Computed properties of Pd7BiTe2 (I4/mmm)

The starting structure is a calculated one from the Alexandria database (agm005870567).

The geometry is from r2SCAN (our DFT code, 500 eV cutoff) under symmetry constraints. Single-point runs followed with the hybrid HSE06 (our DFT code). Values from PBEsol (our DFT code) follow a separate relaxation.

Computing times, on virtual CPUs of a shared AMD EPYC server
Method | k-points | One run
r2SCAN (our DFT code) | 8×8×8 | 1.7 min on 1 CPU
r2SCAN (VASP) | 8×8×8 | not given
PBEsol (our DFT code) | 8×8×8 | 58 s on 1 CPU
MS-PBEl (VASP) | 8×8×8 | not given
r2SCAN+SOC (our DFT code) | 8×8×8 | 1.7 min on 4 CPUs
HSE06 (our DFT code) | 8×8×8 | 64 s on 16 CPUs
One run is the wall time to compute the 10-atom cell from scratch, at fixed geometry with those k-points, plus any analysis of its bands, orbitals and charges, which differs between methods.

HSE06 tends to make a metal's bands too wide and its moments too large, so a GGA is often nearer to measurement. The density of states is a broadened average over interpolated bands, and can be 20% or more from the value at the Fermi level itself.

The crystal is tetragonal (I4/mmm). Its primitive cell in POSCAR format:
Pd7BiTe2
1.0
0 -4.3902 0
-4.3902 0 0
-2.1951 -2.1951 -9.8342
Pd Te Bi
7 2 1
Direct
0 0 0
0.75 0.25 0.5
0.25 0.75 0.5
0.5944 0.0944 0.8112
0.4056 0.9056 0.1888
0.0944 0.5944 0.8112
0.9056 0.4056 0.1888
0.1695 0.1695 0.661
0.8305 0.8305 0.339
0.5 0.5 0

Property | Method and value
Formation energy (eV/atom) | r2SCAN gives −0.256, PBEsol gives −0.241
Volume per atom (Å³) | r2SCAN gives 18.95, PBEsol gives 18.45
Bulk modulus (GPa) | PBEsol gives 132
Density of states at E_F (states/eV per atom) | r2SCAN gives 0.43, HSE06 gives 0.34, PBEsol gives 0.48
Highest phonon at Γ (cm⁻¹) | PBEsol gives 193

It has no band gap in r2SCAN. It has none in HSE06 either. The machine-learned potential PET-OMAD-S has no result, as it relaxes the parent to another structure.

At 0 K, PBEsol finds no imaginary vibration at the zone centre.